Relaxed structures: Li3As

One point defect at a time was put into Li3As: Li vacancy (2-fold site); Li vacancy (6-fold site); As vacancy. The perfect cell has 32 atoms. Its lattice was held, and the atoms relaxed.

A neutral Li vacancy (2-fold site) in Li3As (P6/mmm), 32-atom cell, spin-polarized, relaxed in PBE (VASP):
{"group": "P6/mmm", "cell": {"a": 9.032, "c": 9.818}, "sites": [["As", "2e", 0, 0, 0.2455], ["As", "6i", 0, 0.5, 0.2499], ["Li", "1b", 0, 0, 0.5], ["Li", "3f", 0, 0.5, 0], ["Li", "3g", 0, 0.5, 0.5], ["Li", "4h", "1/3", "2/3", 0.2527], ["Li", "12o", 0.1657, 0.3314, 0.2472]]}

A neutral Li vacancy (6-fold site) in Li3As (P6/mmm), 32-atom cell, spin-polarized, relaxed in PBE (VASP):
{"group": "P-6m2", "cell": {"a": 9.032, "c": 9.818}, "sites": [["As", "1c", "1/3", "2/3", 0], ["As", "1d", "1/3", "2/3", 0.5], ["As", "3j", 0.3462, 0.1731, 0], ["As", "3k", 0.3333, 0.1666, 0.5], ["Li", "1b", 0, 0, 0.5], ["Li", "1e", "2/3", "1/3", 0], ["Li", "1f", "2/3", "1/3", 0.5], ["Li", "2h", "1/3", "2/3", 0.2497], ["Li", "3j", 0.0046, 0.5023, 0], ["Li", "3j", 0.1483, 0.2965, 0], ["Li", "3k", 0.1666, 0.3333, 0.5], ["Li", "3k", 0.5, 0.0001, 0.5], ["Li", "6n", 0.3374, 0.1687, 0.2496]]}

A neutral As vacancy in Li3As (P6/mmm), 32-atom cell, spin-polarized, relaxed in PBE (VASP):
{"group": "P6/mmm", "cell": {"a": 9.032, "c": 9.818}, "sites": [["As", "1b", 0, 0, 0.5], ["As", "3f", 0, 0.5, 0], ["As", "3g", 0, 0.5, 0.5], ["Li", "2c", "1/3", "2/3", 0], ["Li", "2d", "1/3", "2/3", 0.5], ["Li", "2e", 0, 0, 0.2476], ["Li", "6i", 0, 0.5, 0.2516], ["Li", "6l", 0.1707, 0.3414, 0], ["Li", "6m", 0.1669, 0.3337, 0.5]]}
